Computed properties of Ti2NbAlC2 (P3m1)

The starting structure is that of Ti3AlC2 (P6_3/mmc), with 1/3 of the Ti replaced by Nb in one ordered arrangement.

Method
The geometry is from PBE (420 eV cutoff) under symmetry constraints. Values from the machine-learned potential SevenNet-0 and r2SCAN follow a separate relaxation.

Computing times, on virtual CPUs of a shared Intel Xeon (Granite Rapids) server
Method | k-points | One run
PBE | 11×11×2 | 64 s on 1 CPU
r2SCAN | 11×11×2 | 36 s on 1 CPU
SevenNet-0 | n/a | under 1 s on 1 CPU
One run is the wall time to compute the 12-atom cell from scratch, at fixed geometry with those k-points, plus any analysis of its bands, orbitals and charges, which differs between methods.

The density of states is a broadened average over interpolated bands, and can be 20% or more from the value at the Fermi level itself. The formation energy's elemental references include diamond-cubic C.

Structure
data_Ti2NbAlC2
_symmetry_space_group_name_H-M 'P3m1'
_symmetry_Int_Tables_number 156
_cell_length_a 3.108
_cell_length_b 3.108
_cell_length_c 18.708
_cell_angle_alpha 90
_cell_angle_beta 90
_cell_angle_gamma 120
loop_
_atom_site_label
_atom_site_fract_x
_atom_site_fract_y
_atom_site_fract_z
C1 0.3333 0.6667 0.4345
C2 0.6667 0.3333 0.9267
C3 0.3333 0.6667 0.072
C4 0.6667 0.3333 0.571
Al1 0 0 0.7488
Al2 0 0 0.2495
Ti1 0.3333 0.6667 0.8696
Ti2 0.3333 0.6667 0.6274
Ti3 0.6667 0.3333 0.1294
Ti4 0 0 0.501
Nb1 0.6667 0.3333 0.3706
Nb2 0 0 0.9995

Properties
Method | Formation energy (eV/atom) | Volume per atom (Å³) | Bulk modulus (GPa) | Density of states within 0.4 eV of E_F (states/eV per atom)
PBE | −0.776 | 13.04 | n/a | 0.33
SevenNet-0 | −0.773 | 13.14 | 167 | n/a
r2SCAN | −0.862 | 12.95 | n/a | 0.31

It has no band gap in PBE, and the states at the Fermi level are mainly Ti d and Nb d.

Stability
At 0 K, SevenNet-0 finds no imaginary vibration in a supercell of 48 atoms.